Relaxed structures: CoSn2

In CoSn2, one Sn atom in 16 was replaced by Sb or Pb. All runs used one cell of 24 atoms, in which the atoms and the lattice relaxed.

CoSn2 (I4/mcm), relaxed in r2SCAN+rVV10:
{"group": "I4/mcm", "cell": {"a": 6.28, "c": 5.412}, "sites": [["Co", "4a", 0, 0, 0.25], ["Sn", "8h", 0.1666, 0.3334, 0.5]]}

Sb substituting for Sn in CoSn2 (I4/mcm), 1 in 16, relaxed in r2SCAN:
{"group": "Imm2", "cell": {"a": 8.882, "b": 10.914, "c": 8.933}, "sites": [["Co", "8e", 0.2459, 0.3765, 0.2514], ["Co", "8e", 0.2493, 0.3747, 0.7486], ["Sb", "2b", 0, 0.5, 0.3353], ["Sn", "2a", 0, 0, 0.3335], ["Sn", "2a", 0, 0, 0.6672], ["Sn", "2b", 0, 0.5, 0.6699], ["Sn", "4c", 0.1662, 0, 0.0011], ["Sn", "4c", 0.1669, 0.5, 0.9984], ["Sn", "4d", 0, 0.248, 0.165], ["Sn", "4d", 0, 0.2487, 0.8323], ["Sn", "8e", 0.167, 0.2487, 0.5002]]}

Sb substituting for Sn in CoSn2 (I4/mcm), 1 in 16, relaxed in PBEsol:
{"group": "Imm2", "cell": {"a": 8.838, "b": 10.862, "c": 8.883}, "sites": [["Co", "8e", 0.2463, 0.3762, 0.2512], ["Co", "8e", 0.2492, 0.3747, 0.7487], ["Sb", "2b", 0, 0.5, 0.3353], ["Sn", "2a", 0, 0, 0.3338], ["Sn", "2a", 0, 0, 0.6668], ["Sn", "2b", 0, 0.5, 0.6691], ["Sn", "4c", 0.1659, 0, 0.001], ["Sn", "4c", 0.1665, 0.5, 0.9986], ["Sn", "4d", 0, 0.2482, 0.1648], ["Sn", "4d", 0, 0.2488, 0.833], ["Sn", "8e", 0.1666, 0.2489, 0.5001]]}

Sb substituting for Sn in CoSn2 (I4/mcm), 1 in 16, relaxed in r2SCAN+rVV10:
{"group": "Imm2", "cell": {"a": 8.848, "b": 10.862, "c": 8.897}, "sites": [["Co", "8e", 0.2459, 0.3765, 0.2513], ["Co", "8e", 0.2493, 0.3747, 0.7486], ["Sb", "2b", 0, 0.5, 0.3354], ["Sn", "2a", 0, 0, 0.3337], ["Sn", "2a", 0, 0, 0.667], ["Sn", "2b", 0, 0.5, 0.6696], ["Sn", "4c", 0.166, 0, 0.0011], ["Sn", "4c", 0.1667, 0.5, 0.9984], ["Sn", "4d", 0, 0.248, 0.1648], ["Sn", "4d", 0, 0.2487, 0.8325], ["Sn", "8e", 0.1668, 0.2487, 0.5002]]}

Sb substituting for Sn in CoSn2 (I4/mcm), 1 in 16, relaxed in HSE06:
{"group": "Imm2", "cell": {"a": 8.853, "b": 10.781, "c": 8.906}, "sites": [["Co", "8e", 0.2455, 0.377, 0.2516], ["Co", "8e", 0.2494, 0.3747, 0.7486], ["Sb", "2b", 0, 0.5, 0.3341], ["Sn", "2a", 0, 0, 0.3328], ["Sn", "2a", 0, 0, 0.6677], ["Sn", "2b", 0, 0.5, 0.6697], ["Sn", "4c", 0.1667, 0, 0.0011], ["Sn", "4c", 0.1674, 0.5, 0.9985], ["Sn", "4d", 0, 0.248, 0.1658], ["Sn", "4d", 0, 0.2489, 0.8314], ["Sn", "8e", 0.1679, 0.2488, 0.5003]]}

Pb substituting for Sn in CoSn2 (I4/mcm), 1 in 16, relaxed in r2SCAN:
{"group": "Imm2", "cell": {"a": 8.96, "b": 10.908, "c": 8.93}, "sites": [["Co", "8e", 0.2447, 0.1269, 0.7476], ["Co", "8e", 0.2493, 0.1245, 0.2503], ["Pb", "2b", 0, 0.5, 0.3379], ["Sn", "2a", 0, 0, 0.3335], ["Sn", "2a", 0, 0, 0.6657], ["Sn", "2b", 0, 0.5, 0.6764], ["Sn", "4c", 0.1656, 0, 0.9998], ["Sn", "4c", 0.1682, 0.5, 0.0014], ["Sn", "4d", 0, 0.2486, 0.1653], ["Sn", "4d", 0, 0.2495, 0.833], ["Sn", "8e", 0.1669, 0.2503, 0.499]]}

Pb substituting for Sn in CoSn2 (I4/mcm), 1 in 16, relaxed in PBEsol:
{"group": "Imm2", "cell": {"a": 8.911, "b": 10.848, "c": 8.884}, "sites": [["Co", "8e", 0.245, 0.1269, 0.7478], ["Co", "8e", 0.2494, 0.1245, 0.2503], ["Pb", "2b", 0, 0.5, 0.3379], ["Sn", "2a", 0, 0, 0.334], ["Sn", "2a", 0, 0, 0.6653], ["Sn", "2b", 0, 0.5, 0.6748], ["Sn", "4c", 0.1652, 0, 0.9998], ["Sn", "4c", 0.1675, 0.5, 0.0013], ["Sn", "4d", 0, 0.2487, 0.165], ["Sn", "4d", 0, 0.2496, 0.8335], ["Sn", "8e", 0.1663, 0.2503, 0.4991]]}

Pb substituting for Sn in CoSn2 (I4/mcm), 1 in 16, relaxed in r2SCAN+rVV10:
{"group": "Imm2", "cell": {"a": 8.922, "b": 10.856, "c": 8.894}, "sites": [["Co", "8e", 0.2451, 0.1268, 0.7477], ["Co", "8e", 0.2494, 0.1246, 0.2502], ["Pb", "2b", 0, 0.5, 0.338], ["Sn", "2a", 0, 0, 0.3336], ["Sn", "2a", 0, 0, 0.6656], ["Sn", "2b", 0, 0.5, 0.6758], ["Sn", "4c", 0.1655, 0, 0.9998], ["Sn", "4c", 0.1678, 0.5, 0.0013], ["Sn", "4d", 0, 0.2487, 0.1651], ["Sn", "4d", 0, 0.2495, 0.8332], ["Sn", "8e", 0.1667, 0.2502, 0.4991]]}

Pb substituting for Sn in CoSn2 (I4/mcm), 1 in 16, relaxed in HSE06:
{"group": "Imm2", "cell": {"a": 8.92, "b": 10.806, "c": 8.89}, "sites": [["Co", "8e", 0.2447, 0.1267, 0.7477], ["Co", "8e", 0.2493, 0.1246, 0.2502], ["Pb", "2b", 0, 0.5, 0.3367], ["Sn", "2a", 0, 0, 0.3326], ["Sn", "2a", 0, 0, 0.6665], ["Sn", "2b", 0, 0.5, 0.6764], ["Sn", "4c", 0.1666, 0, 0.9999], ["Sn", "4c", 0.169, 0.5, 0.0011], ["Sn", "4d", 0, 0.2485, 0.1663], ["Sn", "4d", 0, 0.2493, 0.8323], ["Sn", "8e", 0.1677, 0.2501, 0.4993]]}

Pb substituting for Sn in CoSn2 (I4/mcm), 1 in 16, relaxed in HSEsol:
{"group": "Imm2", "cell": {"a": 8.826, "b": 10.711, "c": 8.802}, "sites": [["Co", "8e", 0.2453, 0.1265, 0.7479], ["Co", "8e", 0.2494, 0.1247, 0.2501], ["Pb", "2b", 0, 0.5, 0.3366], ["Sn", "2a", 0, 0, 0.3327], ["Sn", "2a", 0, 0, 0.6667], ["Sn", "2b", 0, 0.5, 0.6758], ["Sn", "4c", 0.1666, 0, 0.9999], ["Sn", "4c", 0.1689, 0.5, 0.001], ["Sn", "4d", 0, 0.2486, 0.1663], ["Sn", "4d", 0, 0.2494, 0.8322], ["Sn", "8e", 0.1677, 0.2501, 0.4993]]}
